Relaxed structures: ZrV2O7

In ZrV2O7, one Zr atom in 4 was replaced by Ti, La or Lu. All runs used one cell of 40 atoms, in which the atoms and the lattice relaxed.

ZrV2O7 (Pa-3), relaxed in r2SCAN+rVV10:
{"group": "Pa-3", "cell": {"a": 8.886}, "sites": [["O", "4b", 0, 0, 0.5], ["O", "24d", 0.0634, 0.7042, 0.4056], ["V", "8c", 0.1146, 0.6146, 0.8854], ["Zr", "4a", 0, 0, 0]]}

Ti substituting for Zr in ZrV2O7 (Pa-3), 1 in 4, relaxed in r2SCAN:
{"group": "R-3", "cell": {"a": 12.481, "c": 15.257}, "sites": [["O", "3b", 0, 0, 0.5], ["O", "9d", 0, 0.5, 0.5], ["O", "18f", 0.0073, 0.8767, 0.0736], ["O", "18f", 0.0087, 0.6849, 0.388], ["O", "18f", 0.0342, 0.5808, 0.8762], ["O", "18f", 0.0502, 0.1449, 0.3493], ["Ti", "3a", 0, 0, 0], ["V", "6c", 0, 0, 0.3851], ["V", "18f", 0.0142, 0.252, 0.8747], ["Zr", "9e", 0, 0.5, 0]]}

Ti substituting for Zr in ZrV2O7 (Pa-3), 1 in 4, relaxed in PBEsol:
{"group": "R-3", "cell": {"a": 12.488, "c": 15.248}, "sites": [["O", "3b", 0, 0, 0.5], ["O", "9d", 0, 0.5, 0.5], ["O", "18f", 0.0061, 0.876, 0.0731], ["O", "18f", 0.0082, 0.6564, 0.0553], ["O", "18f", 0.0351, 0.5815, 0.8768], ["O", "18f", 0.0526, 0.1455, 0.3498], ["Ti", "3a", 0, 0, 0], ["V", "6c", 0, 0, 0.3853], ["V", "18f", 0.0146, 0.2522, 0.8746], ["Zr", "9e", 0, 0.5, 0]]}

Ti substituting for Zr in ZrV2O7 (Pa-3), 1 in 4, relaxed in r2SCAN+rVV10:
{"group": "R-3", "cell": {"a": 12.431, "c": 15.219}, "sites": [["O", "3b", 0, 0, 0.5], ["O", "9d", 0, 0.5, 0.5], ["O", "18f", 0.007, 0.6853, 0.3869], ["O", "18f", 0.0089, 0.8779, 0.074], ["O", "18f", 0.0327, 0.5792, 0.8757], ["O", "18f", 0.0474, 0.1445, 0.3484], ["Ti", "3a", 0, 0, 0], ["V", "6c", 0, 0, 0.3847], ["V", "18f", 0.0135, 0.2517, 0.8749], ["Zr", "9e", 0, 0.5, 0]]}

La substituting for Zr in ZrV2O7 (Pa-3), 1 in 4, spin-polarized, relaxed in r2SCAN:
{"group": "R-3", "cell": {"a": 12.76, "c": 15.879}, "sites": [["La", "3a", 0, 0, 0], ["O", "3b", 0, 0, 0.5], ["O", "9d", 0, 0.5, 0.5], ["O", "18f", 0.0006, 0.3632, 0.9312], ["O", "18f", 0.0194, 0.5941, 0.8894], ["O", "18f", 0.0285, 0.8633, 0.0875], ["O", "18f", 0.0655, 0.1438, 0.3517], ["V", "6c", 0, 0, 0.3879], ["V", "18f", 0.0141, 0.267, 0.8643], ["Zr", "9e", 0, 0.5, 0]]}

La substituting for Zr in ZrV2O7 (Pa-3), 1 in 4, spin-polarized, relaxed in PBEsol:
{"group": "R-3", "cell": {"a": 12.753, "c": 15.849}, "sites": [["La", "3a", 0, 0, 0], ["O", "3b", 0, 0, 0.5], ["O", "9d", 0, 0.5, 0.5], ["O", "18f", 0.0008, 0.3636, 0.9313], ["O", "18f", 0.021, 0.5937, 0.8893], ["O", "18f", 0.0268, 0.8628, 0.0862], ["O", "18f", 0.0662, 0.1444, 0.3522], ["V", "6c", 0, 0, 0.388], ["V", "18f", 0.0145, 0.2668, 0.8646], ["Zr", "9e", 0, 0.5, 0]]}

La substituting for Zr in ZrV2O7 (Pa-3), 1 in 4, spin-polarized, relaxed in r2SCAN+rVV10:
{"group": "R-3", "cell": {"a": 12.712, "c": 15.844}, "sites": [["La", "3a", 0, 0, 0], ["O", "3b", 0, 0, 0.5], ["O", "9d", 0, 0.5, 0.5], ["O", "18f", 0, 0.3618, 0.9323], ["O", "18f", 0.0171, 0.593, 0.8891], ["O", "18f", 0.0307, 0.8655, 0.0885], ["O", "18f", 0.0654, 0.1438, 0.3507], ["V", "6c", 0, 0, 0.3876], ["V", "18f", 0.0135, 0.2663, 0.8643], ["Zr", "9e", 0, 0.5, 0]]}

Lu substituting for Zr in ZrV2O7 (Pa-3), 1 in 4, spin-polarized, relaxed in r2SCAN:
{"group": "R-3", "cell": {"a": 12.667, "c": 15.595}, "sites": [["Lu", "3a", 0, 0, 0], ["O", "3b", 0, 0, 0.5], ["O", "9d", 0, 0.5, 0.5], ["O", "18f", 0.0029, 0.6467, 0.0614], ["O", "18f", 0.0182, 0.8688, 0.0805], ["O", "18f", 0.0262, 0.5866, 0.8825], ["O", "18f", 0.0609, 0.1445, 0.3507], ["V", "6c", 0, 0, 0.3866], ["V", "18f", 0.0145, 0.2598, 0.8695], ["Zr", "9e", 0, 0.5, 0]]}

Lu substituting for Zr in ZrV2O7 (Pa-3), 1 in 4, spin-polarized, relaxed in PBEsol:
{"group": "R-3", "cell": {"a": 12.663, "c": 15.588}, "sites": [["Lu", "3a", 0, 0, 0], ["O", "3b", 0, 0, 0.5], ["O", "9d", 0, 0.5, 0.5], ["O", "18f", 0.0026, 0.6456, 0.062], ["O", "18f", 0.0169, 0.8678, 0.0798], ["O", "18f", 0.0276, 0.5872, 0.883], ["O", "18f", 0.0618, 0.145, 0.3513], ["V", "6c", 0, 0, 0.3868], ["V", "18f", 0.0148, 0.2601, 0.8694], ["Zr", "9e", 0, 0.5, 0]]}

Lu substituting for Zr in ZrV2O7 (Pa-3), 1 in 4, spin-polarized, relaxed in r2SCAN+rVV10:
{"group": "R-3", "cell": {"a": 12.624, "c": 15.549}, "sites": [["Lu", "3a", 0, 0, 0], ["O", "3b", 0, 0, 0.5], ["O", "9d", 0, 0.5, 0.5], ["O", "18f", 0.0039, 0.6481, 0.0602], ["O", "18f", 0.0201, 0.8705, 0.0811], ["O", "18f", 0.0242, 0.5852, 0.882], ["O", "18f", 0.0598, 0.1444, 0.3497], ["V", "6c", 0, 0, 0.3863], ["V", "18f", 0.0139, 0.2594, 0.8696], ["Zr", "9e", 0, 0.5, 0]]}
